Relaxed structures: TiCu2Al

One point defect at a time was put into TiCu2Al: Ti-on-Al antisite; Cu vacancy. The perfect cell has 32 atoms. Its lattice was held, and the atoms relaxed.

A neutral Ti-on-Al antisite in TiCu2Al (P63/mmc), 32-atom cell, relaxed in r2SCAN:
{"group": "P-3m1", "cell": {"a": 8.214, "c": 7.587}, "sites": [["Al", "1b", 0, 0, 0.5], ["Al", "3e", 0, 0.5, 0], ["Al", "3f", 0, 0.5, 0.5], ["Cu", "2d", "1/3", "2/3", 0.5879], ["Cu", "2d", "1/3", "2/3", 0.9137], ["Cu", "6i", 0.1659, 0.3317, 0.4083], ["Cu", "6i", 0.1681, 0.3363, 0.0863], ["Ti", "1a", 0, 0, 0], ["Ti", "2d", "1/3", "2/3", 0.2533], ["Ti", "6i", 0.1696, 0.3391, 0.7487]]}

A neutral Ti-on-Al antisite in TiCu2Al (P63/mmc), 32-atom cell, relaxed in PBEsol:
{"group": "P-3m1", "cell": {"a": 8.187, "c": 7.546}, "sites": [["Al", "1b", 0, 0, 0.5], ["Al", "3e", 0, 0.5, 0], ["Al", "3f", 0, 0.5, 0.5], ["Cu", "2d", "1/3", "2/3", 0.5883], ["Cu", "2d", "1/3", "2/3", 0.9133], ["Cu", "6i", 0.166, 0.332, 0.4085], ["Cu", "6i", 0.168, 0.3361, 0.0864], ["Ti", "1a", 0, 0, 0], ["Ti", "2d", "1/3", "2/3", 0.2532], ["Ti", "6i", 0.169, 0.3381, 0.7489]]}

A neutral Cu vacancy in TiCu2Al (P63/mmc), 32-atom cell, relaxed in r2SCAN:
{"group": "P3m1", "cell": {"a": 8.214, "c": 7.587}, "sites": [["Al", "1c", "2/3", "1/3", 0.5148], ["Al", "1c", "2/3", "1/3", 0.9878], ["Al", "3d", 0.1625, 0.325, 0.5031], ["Al", "3d", 0.1664, 0.3327, 0.9963], ["Cu", "1a", 0, 0, 0.9219], ["Cu", "1b", "1/3", "2/3", 0.0865], ["Cu", "1b", "1/3", "2/3", 0.4114], ["Cu", "3d", 0.0013, 0.5007, 0.5881], ["Cu", "3d", 0.336, 0.168, 0.0871], ["Cu", "3d", 0.3387, 0.1694, 0.4093], ["Cu", "3d", 0.5007, 0.0015, 0.91], ["Ti", "1a", 0, 0, 0.2704], ["Ti", "1b", "1/3", "2/3", 0.7471], ["Ti", "3d", 0.0001, 0.5, 0.25], ["Ti", "3d", 0.316, 0.158, 0.7465]]}

A neutral Cu vacancy in TiCu2Al (P63/mmc), 32-atom cell, relaxed in PBEsol:
{"group": "P3m1", "cell": {"a": 8.187, "c": 7.546}, "sites": [["Al", "1c", "2/3", "1/3", 0.5118], ["Al", "1c", "2/3", "1/3", 0.9916], ["Al", "3d", 0.1614, 0.3227, 0.5052], ["Al", "3d", 0.1664, 0.3327, 0.996], ["Cu", "1a", 0, 0, 0.9188], ["Cu", "1b", "1/3", "2/3", 0.0872], ["Cu", "1b", "1/3", "2/3", 0.4126], ["Cu", "3d", 0.0016, 0.5008, 0.5878], ["Cu", "3d", 0.3352, 0.1676, 0.087], ["Cu", "3d", 0.3388, 0.1694, 0.4087], ["Cu", "3d", 0.5009, 0.0017, 0.9098], ["Ti", "1a", 0, 0, 0.2688], ["Ti", "1b", "1/3", "2/3", 0.7474], ["Ti", "3d", 0.0009, 0.5005, 0.2499], ["Ti", "3d", 0.3192, 0.1596, 0.7466]]}
